Relaxed structures: TiSiO4

Biaxial strain was applied to TiSiO4 in the (010) plane. Positive strain is tensile. Indices refer to the conventional cell of the ordered crystal (P2). The atoms and the rest of the lattice relaxed, so that the only stress is the imposed one.

TiSiO4 (P2), relaxed in PBE (VASP):
{"group": "P2", "cell": {"a": 5.923, "b": 5.411, "c": 9.381, "beta": 90.11}, "sites": [["O", "2e", 0.0073, 0.5475, 0.6948], ["O", "2e", 0.0591, 0.0205, 0.7708], ["O", "2e", 0.3141, 0.1554, 0.4205], ["O", "2e", 0.3214, 0.6766, 0.8865], ["O", "2e", 0.3242, 0.2993, 0.1157], ["O", "2e", 0.3753, 0.7978, 0.6143], ["Si", "1d", 0.5, 0.9787, 0.5], ["Si", "2e", 0.1903, 0.7599, 0.7408], ["Ti", "1c", 0.5, 0.4878, 0], ["Ti", "2e", 0.1439, 0.2597, 0.2703]]}

TiSiO4 (P2), +1% biaxial strain in the (010) plane, relaxed in PBE (VASP):
{"group": "P2", "cell": {"a": 5.983, "b": 5.396, "c": 9.476, "beta": 90.13}, "sites": [["O", "2e", 0.0164, 0.5334, 0.697], ["O", "2e", 0.0477, 0.0075, 0.7713], ["O", "2e", 0.3149, 0.3074, 0.1078], ["O", "2e", 0.3271, 0.1613, 0.4106], ["O", "2e", 0.3351, 0.6827, 0.8783], ["O", "2e", 0.3609, 0.805, 0.6064], ["Si", "1d", 0.5, 0.9854, 0.5], ["Si", "2e", 0.1908, 0.7562, 0.7376], ["Ti", "1c", 0.5, 0.4962, 0], ["Ti", "2e", 0.1467, 0.2558, 0.2649]]}

TiSiO4 (P2), +2% biaxial strain in the (010) plane, relaxed in PBE (VASP):
{"group": "P2", "cell": {"a": 6.043, "b": 5.34, "c": 9.57, "beta": 90.13}, "sites": [["O", "2e", 0.0206, 0.528, 0.6976], ["O", "2e", 0.0443, 0.0039, 0.7709], ["O", "2e", 0.3134, 0.3111, 0.1066], ["O", "2e", 0.3311, 0.163, 0.4078], ["O", "2e", 0.3391, 0.6842, 0.8755], ["O", "2e", 0.3576, 0.8072, 0.6047], ["Si", "1d", 0.5, 0.9874, 0.5], ["Si", "2e", 0.1927, 0.7549, 0.7365], ["Ti", "1c", 0.5, 0.4992, 0], ["Ti", "2e", 0.1491, 0.2545, 0.2636]]}

TiSiO4 (P2), +3% biaxial strain in the (010) plane, relaxed in PBE (VASP):
{"group": "P2", "cell": {"a": 6.102, "b": 5.282, "c": 9.664, "beta": 90.13}, "sites": [["O", "2e", 0.0244, 0.5233, 0.6978], ["O", "2e", 0.0414, 0.0008, 0.7705], ["O", "2e", 0.3133, 0.3146, 0.1066], ["O", "2e", 0.3335, 0.1642, 0.4063], ["O", "2e", 0.3413, 0.6852, 0.8736], ["O", "2e", 0.3559, 0.8092, 0.6041], ["Si", "1d", 0.5, 0.9891, 0.5], ["Si", "2e", 0.1944, 0.7538, 0.7358], ["Ti", "1c", 0.5, 0.5018, 0], ["Ti", "2e", 0.1512, 0.2535, 0.2629]]}

TiSiO4 (P2), +3% biaxial strain in the (010) plane, other dimensions held, relaxed in PBE (VASP):
{"group": "P2", "cell": {"a": 6.102, "b": 5.411, "c": 9.664, "beta": 90.13}, "sites": [["O", "2e", 0.0272, 0.5194, 0.7], ["O", "2e", 0.036, 0.9949, 0.7683], ["O", "2e", 0.3136, 0.322, 0.108], ["O", "2e", 0.3345, 0.1611, 0.405], ["O", "2e", 0.3401, 0.6864, 0.8737], ["O", "2e", 0.3532, 0.8134, 0.6038], ["Si", "1d", 0.5, 0.9889, 0.5], ["Si", "2e", 0.1916, 0.753, 0.7356], ["Ti", "1c", 0.5, 0.5059, 0], ["Ti", "2e", 0.1494, 0.2524, 0.263]]}
